ZrTa2IrCo8 (Cm)

This crystal was modelled from TiTa2IrCo8 (Cm; itself made from TaCo3 by substitution) by replacing Ti by Zr.

VASP relaxed the cell in PBE, with PBE PAW potentials (Co, Zr_sv, Ta_pv, Ir), a 450 eV cutoff, Gaussian smearing of 0.1 eV. That geometry also served for r2SCAN (Quantum ESPRESSO). A copy was also relaxed with the machine-learned potential PET-OMat-S.

Computing times, on virtual CPUs of a shared server
Method | k-points | One run
PBE (VASP) | 7×7×5 | not given
r2SCAN (Quantum ESPRESSO) | 7×7×5 | 15 min on 16 CPUs
PET-OMat-S | n/a | under 1 s on 1 CPU
One run is the wall time to compute the 12-atom cell from scratch, at fixed geometry with those k-points, plus any analysis of its bands, orbitals and charges, which differs between methods.

The density of states is a broadened average over interpolated bands, and can be 20% or more from the value at the Fermi level itself. The properties listed below are for a state with no moment on Co.

Method | Formation energy (eV/atom) | Volume per atom (Å³) | Bulk modulus (GPa) | Density of states within 0.4 eV of E_F (states/eV per atom)
PBE | −0.261 | 12.66 | n/a | 1.16
PET-OMat-S | −0.270 | 12.70 | 212 | n/a
r2SCAN | n/a | n/a | n/a | 1.04

It has no band gap in PBE, and the states at the Fermi level are mainly Co d.

At 0 K, PET-OMat-S finds no imaginary vibration in a supercell of 48 atoms.

{"space_group": "Cm (No. 8)", "abc_angstrom": [9.044, 5.249, 6.399], "angles": [90, 90.33, 90], "sites": [["Zr", "2a", 0.6715, 0, 0.6596], ["Co", "2a", 0.1665, 0, 0.6688], ["Co", "4b", 0.2496, 0.2471, 0.0065], ["Co", "4b", 0.0815, 0.2418, 0.3317], ["Co", "2a", 0.8364, 0, 0.3259], ["Co", "4b", 0.4184, 0.2517, 0.663], ["Ta", "2a", 0.9995, 0, 0.9961], ["Ta", "2a", 0.3293, 0, 0.3428], ["Ir", "2a", 0.4978, 0, 0.0045]]}